Relaxed structures: Ta2Cu3

In Ta2Cu3, every Ta atom was replaced by Ti, Nb or Mo. Each began in the structure of Ta2Cu3, and the atoms and the lattice relaxed within its symmetry.

Ta2Cu3 (P4/nmm), relaxed in PBEsol (VASP):
{"group": "P4/nmm", "origin": 2, "cell": {"a": 2.765, "c": 18.274}, "sites": [["Cu", "2c", 0.25, 0.25, 0.3328], ["Cu", "2c", 0.25, 0.25, 0.7509], ["Cu", "2c", 0.25, 0.25, 0.9581], ["Ta", "2c", 0.25, 0.25, 0.1461], ["Ta", "2c", 0.25, 0.25, 0.5623]]}

Ta2Cu3 (P4/nmm), relaxed in LDA (GPAW):
{"group": "P4/nmm", "origin": 2, "cell": {"a": 2.738, "c": 18.082}, "sites": [["Cu", "2c", 0.25, 0.25, 0.3325], ["Cu", "2c", 0.25, 0.25, 0.7509], ["Cu", "2c", 0.25, 0.25, 0.9583], ["Ta", "2c", 0.25, 0.25, 0.146], ["Ta", "2c", 0.25, 0.25, 0.5626]]}

Mo2Cu3 (P4/nmm), relaxed in LDA (GPAW):
{"group": "P4/nmm", "origin": 2, "cell": {"a": 2.58, "c": 18.928}, "sites": [["Cu", "2c", 0.25, 0.25, 0.3383], ["Cu", "2c", 0.25, 0.25, 0.7509], ["Cu", "2c", 0.25, 0.25, 0.9556], ["Mo", "2c", 0.25, 0.25, 0.1468], ["Mo", "2c", 0.25, 0.25, 0.5603]]}

Mo2Cu3 (P4/nmm), held on the lattice of Ta2Cu3, relaxed in PBEsol (VASP):
{"group": "P4/nmm", "origin": 2, "cell": {"a": 2.765, "c": 18.274}, "sites": [["Cu", "2c", 0.25, 0.25, 0.3369], ["Cu", "2c", 0.25, 0.25, 0.7515], ["Cu", "2c", 0.25, 0.25, 0.9557], ["Mo", "2c", 0.25, 0.25, 0.1464], ["Mo", "2c", 0.25, 0.25, 0.562]]}
